Computed properties of AgAuNi2Pd2Sn2 (P3m1)

AgAuNi2Pd2Sn2 was derived from AuCuPdSn (P3m1; itself made from AuSn by substitution) by replacing Cu by Ni, then making a 1 + 1 superlattice of Au and Ag (0001) planes.

Method
Structure relaxed by PBEsol in the program VASP. Relaxed separately: the machine-learned potential PET-OMat-S.

Computing times, on virtual CPUs of a shared server
Method | k-points | One run
PBEsol (VASP) | 10×10×4 | not given
MS2 (GPAW) | 10×10×4 | 6.8 min on 8 CPUs
PET-OMat-S | n/a | under 1 s on 1 CPU
One run is the wall time to compute the 8-atom cell from scratch, at fixed geometry with those k-points, plus any analysis of its bands, orbitals and charges, which differs between methods.

The density of states is a broadened average over interpolated bands, and can be 20% or more from the value at the Fermi level itself. The properties listed below are for a state with no moment on Ni.

Structure
The crystal is trigonal (P3m1). Its primitive cell in POSCAR format:
AgAuNi2Pd2Sn2
1.0
3.9928 0 0
-1.9964 3.4579 0
0 0 10.3114
Ni Pd Sn Ag Au
2 2 2 1 1
Direct
0.6667 0.3333 0.4998
0.6667 0.3333 0.998
0.3333 0.6667 0.0933
0.3333 0.6667 0.5976
0 0 0.4137
0 0 0.9063
0.6667 0.3333 0.2455
0.6667 0.3333 0.7458

Properties
Formation energy (eV/atom): PBEsol gives −0.015, PET-OMat-S gives −0.037
Volume per atom (Å³): PBEsol gives 17.80, PET-OMat-S gives 18.81
Bulk modulus (GPa): PET-OMat-S gives 84
Density of states within 0.4 eV of E_F (states/eV per atom): PBEsol gives 0.49

It has no band gap in PBEsol, and the states at the Fermi level are mainly Ni d and Pd d.

Stability
At 0 K, PET-OMat-S finds no imaginary vibration in a supercell of 32 atoms.